Relaxed structures: LaPtSb

In LaPtSb, every Pt atom was replaced by Cu, Ag or Au. Each began in the structure of LaPtSb, and the atoms and the lattice relaxed within its symmetry.

LaPtSb (P63mc), relaxed in LDA (VASP):
{"group": "P6_3mc", "cell": {"a": 4.534, "c": 8.096}, "sites": [["La", "2a", 0, 0, 0.0003], ["Pt", "2b", "1/3", "2/3", 0.2146], ["Sb", "2b", "1/3", "2/3", 0.7626]]}

LaPtSb (P63mc), relaxed in N12 (VASP):
{"group": "P6_3mc", "cell": {"a": 4.582, "c": 7.939}, "sites": [["La", "2a", 0, 0, 0.4966], ["Pt", "2b", "1/3", "2/3", 0.2207], ["Sb", "2b", "1/3", "2/3", 0.7602]]}

LaPtSb (P63mc), relaxed in rSCAN (VASP):
{"group": "P6_3mc", "cell": {"a": 4.577, "c": 8.411}, "sites": [["La", "2a", 0, 0, 0.4991], ["Pt", "2b", "1/3", "2/3", 0.2212], ["Sb", "2b", "1/3", "2/3", 0.7572]]}

LaPtSb (P63mc), relaxed in HSE06 (our DFT code):
{"group": "P6_3mc", "cell": {"a": 4.578, "c": 8.316}, "sites": [["La", "2a", 0, 0, 0.4978], ["Pt", "2b", "1/3", "2/3", 0.223], ["Sb", "2b", "1/3", "2/3", 0.7566]]}

LaPtSb (P63mc), relaxed in AM05 (SIESTA):
{"group": "P6_3mc", "cell": {"a": 4.586, "c": 8.135}, "sites": [["La", "2a", 0, 0, 0.5], ["Pt", "2b", "1/3", "2/3", 0.2146], ["Sb", "2b", "1/3", "2/3", 0.7629]]}

LaCuSb (P63/mmc), relaxed in LDA (VASP):
{"group": "P6_3/mmc", "cell": {"a": 4.336, "c": 8.6}, "sites": [["Cu", "2d", "1/3", "2/3", 0.75], ["La", "2a", 0, 0, 0], ["Sb", "2c", "1/3", "2/3", 0.25]]}

LaCuSb (P63/mmc), relaxed in N12 (VASP):
{"group": "P6_3/mmc", "cell": {"a": 4.401, "c": 8.429}, "sites": [["Cu", "2d", "1/3", "2/3", 0.75], ["La", "2a", 0, 0, 0], ["Sb", "2c", "1/3", "2/3", 0.25]]}

LaCuSb (P63/mmc), relaxed in rSCAN (VASP):
{"group": "P6_3/mmc", "cell": {"a": 4.399, "c": 8.863}, "sites": [["Cu", "2d", "1/3", "2/3", 0.75], ["La", "2a", 0, 0, 0], ["Sb", "2c", "1/3", "2/3", 0.25]]}

LaCuSb (P63/mmc), relaxed in HSE06 (our DFT code):
{"group": "P6_3/mmc", "cell": {"a": 4.418, "c": 8.795}, "sites": [["Cu", "2d", "1/3", "2/3", 0.75], ["La", "2a", 0, 0, 0], ["Sb", "2c", "1/3", "2/3", 0.25]]}

LaCuSb (P63/mmc), relaxed in AM05 (SIESTA):
{"group": "P6_3/mmc", "cell": {"a": 4.413, "c": 8.551}, "sites": [["Cu", "2d", "1/3", "2/3", 0.75], ["La", "2a", 0, 0, 0], ["Sb", "2c", "1/3", "2/3", 0.25]]}

LaAgSb (P63/mmc), relaxed in PBEsol (our DFT code):
{"group": "P6_3/mmc", "cell": {"a": 4.696, "c": 8.051}, "sites": [["Ag", "2d", "1/3", "2/3", 0.75], ["La", "2a", 0, 0, 0], ["Sb", "2c", "1/3", "2/3", 0.25]]}

LaAgSb (P63/mmc), relaxed in LDA (VASP):
{"group": "P6_3/mmc", "cell": {"a": 4.648, "c": 8.027}, "sites": [["Ag", "2d", "1/3", "2/3", 0.75], ["La", "2a", 0, 0, 0], ["Sb", "2c", "1/3", "2/3", 0.25]]}

LaAgSb (P63/mmc), relaxed in N12 (VASP):
{"group": "P6_3/mmc", "cell": {"a": 4.735, "c": 7.865}, "sites": [["Ag", "2d", "1/3", "2/3", 0.75], ["La", "2a", 0, 0, 0], ["Sb", "2c", "1/3", "2/3", 0.25]]}

LaAgSb (P63/mmc), relaxed in rSCAN (VASP):
{"group": "P6_3/mmc", "cell": {"a": 4.731, "c": 8.287}, "sites": [["Ag", "2d", "1/3", "2/3", 0.75], ["La", "2a", 0, 0, 0], ["Sb", "2c", "1/3", "2/3", 0.25]]}

LaAgSb (P63/mmc), relaxed in HSE06 (our DFT code):
{"group": "P6_3/mmc", "cell": {"a": 4.776, "c": 8.052}, "sites": [["Ag", "2d", "1/3", "2/3", 0.75], ["La", "2a", 0, 0, 0], ["Sb", "2c", "1/3", "2/3", 0.25]]}

LaAgSb (P63/mmc), relaxed in AM05 (SIESTA):
{"group": "P6_3/mmc", "cell": {"a": 4.754, "c": 7.965}, "sites": [["Ag", "2d", "1/3", "2/3", 0.75], ["La", "2a", 0, 0, 0], ["Sb", "2c", "1/3", "2/3", 0.25]]}

LaAuSb (P63mc), relaxed in PBEsol (our DFT code):
{"group": "P6_3mc", "cell": {"a": 4.555, "c": 8.751}, "sites": [["Au", "2b", "1/3", "2/3", 0.2054], ["La", "2a", 0, 0, 0.0036], ["Sb", "2b", "1/3", "2/3", 0.7685]]}

LaAuSb (P63mc), relaxed in LDA (VASP):
{"group": "P6_3mc", "cell": {"a": 4.523, "c": 8.693}, "sites": [["Au", "2b", "1/3", "2/3", 0.2047], ["La", "2a", 0, 0, 0.0035], ["Sb", "2b", "1/3", "2/3", 0.7693]]}

LaAuSb (P63mc), relaxed in rSCAN (VASP):
{"group": "P6_3mc", "cell": {"a": 4.574, "c": 9.046}, "sites": [["Au", "2b", "1/3", "2/3", 0.201], ["La", "2a", 0, 0, 0.0052], ["Sb", "2b", "1/3", "2/3", 0.7713]]}

LaAuSb (P63mc), relaxed in HSE06 (our DFT code):
{"group": "P6_3mc", "cell": {"a": 4.578, "c": 8.912}, "sites": [["Au", "2b", "1/3", "2/3", 0.2118], ["La", "2a", 0, 0, 0.002], ["Sb", "2b", "1/3", "2/3", 0.7637]]}

LaAuSb (P63mc), relaxed in AM05 (SIESTA):
{"group": "P6_3mc", "cell": {"a": 4.61, "c": 8.627}, "sites": [["Au", "2b", "1/3", "2/3", 0.2085], ["La", "2a", 0, 0, 0.003], ["Sb", "2b", "1/3", "2/3", 0.766]]}

LaCuSb (P63mc), held on the lattice of LaPtSb, relaxed in r2SCAN (our DFT code):
{"group": "P6_3mc", "cell": {"a": 4.576, "c": 8.438}, "sites": [["Cu", "2b", "1/3", "2/3", 0.2425], ["La", "2a", 0, 0, 0.4925], ["Sb", "2b", "1/3", "2/3", 0.7425]]}

LaCuSb (P63mc), held on the lattice of LaPtSb, relaxed in PBEsol (our DFT code):
{"group": "P6_3mc", "cell": {"a": 4.556, "c": 8.175}, "sites": [["Cu", "2b", "1/3", "2/3", 0.2423], ["La", "2a", 0, 0, 0.4926], ["Sb", "2b", "1/3", "2/3", 0.7426]]}

LaCuSb (P63mc), held on the lattice of LaPtSb, relaxed in LDA (VASP):
{"group": "P6_3mc", "cell": {"a": 4.535, "c": 8.095}, "sites": [["Cu", "2b", "1/3", "2/3", 0.2424], ["La", "2a", 0, 0, 0.4925], ["Sb", "2b", "1/3", "2/3", 0.7425]]}

LaCuSb (P63mc), held on the lattice of LaPtSb, relaxed in N12 (VASP):
{"group": "P6_3mc", "cell": {"a": 4.582, "c": 7.938}, "sites": [["Cu", "2b", "1/3", "2/3", 0.2417], ["La", "2a", 0, 0, 0.493], ["Sb", "2b", "1/3", "2/3", 0.7428]]}

LaCuSb (started in P63mc), held on the lattice of LaPtSb, relaxed in HSE06 (our DFT code):
{"group": "P6_3/mmc", "cell": {"a": 4.578, "c": 8.316}, "sites": [["Cu", "2d", "1/3", "2/3", 0.75], ["La", "2a", 0, 0, 0], ["Sb", "2c", "1/3", "2/3", 0.25]]}

LaCuSb (P63mc), held on the lattice of LaPtSb, relaxed in AM05 (SIESTA):
{"group": "P6_3mc", "cell": {"a": 4.586, "c": 8.134}, "sites": [["Cu", "2b", "1/3", "2/3", 0.2426], ["La", "2a", 0, 0, 0.4924], ["Sb", "2b", "1/3", "2/3", 0.7424]]}
